Relaxed structures: TaNbCN

In TaNbCN, every Nb atom was replaced by Mo or W. Each began in the structure of TaNbCN, and the atoms and the lattice relaxed within its symmetry.

TaMoCN (Cm), relaxed in PBEsol (GPAW):
{"group": "Cm", "cell": {"a": 7.576, "b": 2.918, "c": 5.052, "beta": 131.54}, "sites": [["C", "2a", 0.4965, 0, 0.8339], ["Mo", "2a", 0.2512, 0.5, 0.7469], ["N", "2a", 0.0019, 0, 0.3327], ["Ta", "2a", 0.2504, 0, 0.2532]]}

TaMoCN (Cm), held on the lattice of TaNbCN, relaxed in PBEsol (GPAW):
{"group": "Cm", "cell": {"a": 7.676, "b": 2.976, "c": 5.155, "beta": 132.06}, "sites": [["C", "2a", 0.4965, 0, 0.8344], ["Mo", "2a", 0.2514, 0.5, 0.7465], ["N", "2a", 0.0017, 0, 0.3322], ["Ta", "2a", 0.2503, 0, 0.2537]]}
